Computed properties of Sc4Au2CuGa (R-3m)

The starting structure is a calculated one from the Alexandria database (agm004797595).

Method
r2SCAN: meta-GGA DFT (our DFT code), gave the structure
HSE06: hybrid DFT (our DFT code), at the r2SCAN geometry
PBEsol: plane-wave DFT (our DFT code), relaxed for itself
PET-OMat-S: machine-learned potential, relaxed for itself

Computing times, on virtual CPUs of a shared AMD EPYC server
Method | k-points | One run
r2SCAN (our DFT code) | 10×10×10 | 92 s on 1 CPU
r2SCAN (VASP) | 10×10×10 | not given
PBEsol (our DFT code) | 10×10×10 | 56 s on 1 CPU
r2SCAN+SOC (our DFT code) | 10×10×10 | 71 s on 4 CPUs
HSE06 (our DFT code) | 10×10×10 | 65 s on 16 CPUs
HSE12s (our DFT code) | 10×10×10 | 62 s on 16 CPUs
PET-OMat-S | n/a | under 1 s on 1 CPU
One run is the wall time to compute the 8-atom cell from scratch, at fixed geometry with those k-points, plus any analysis of its bands, orbitals and charges, which differs between methods.

HSE06 tends to make a metal's bands too wide and its moments too large, so a GGA is often nearer to measurement. The density of states is a broadened average over interpolated bands, and can be 20% or more from the value at the Fermi level itself.

Properties
Formation energy (eV/atom): r2SCAN gives −0.678, PBEsol gives −0.642, PET-OMat-S gives −0.629
Volume per atom (Å³): r2SCAN gives 18.71, PBEsol gives 18.26, PET-OMat-S gives 19.06
Bulk modulus (GPa): PBEsol gives 105, PET-OMat-S gives 92
Density of states at E_F (states/eV per atom): r2SCAN gives 0.61, HSE06 gives 0.47, PBEsol gives 0.75
Shear modulus (GPa): PBEsol gives 40, PET-OMat-S gives 36
Debye temperature from elasticity (K): PBEsol gives 283, PET-OMat-S gives 269
Highest phonon at Γ (cm⁻¹): PBEsol gives 222, PET-OMat-S gives 212

It has no band gap in r2SCAN. It has none in HSE06 or HSE12s either.

Stability
At 0 K, PBEsol finds no imaginary vibration at the zone centre, though PET-OMat-S finds it unstable, with imaginary vibration in a supercell of 64 atoms (down to 28i cm⁻¹).

Structure
The crystal is trigonal (R-3m). Its primitive cell in fractional coordinates:
a, b, c = 4.73, 4.73, 8.195 Å; α, β, γ = 73.23°, 90°, 60°
Sc 0.8771 0.2458 0.6313
Sc 0.1229 0.7542 0.3687
Sc 0.6269 0.7463 0.8806
Sc 0.3731 0.2537 0.1194
Cu 0 0 0
Ga 0.5 0 0.5
Au 0.75 0.5 0.2501
Au 0.25 0.5 0.7499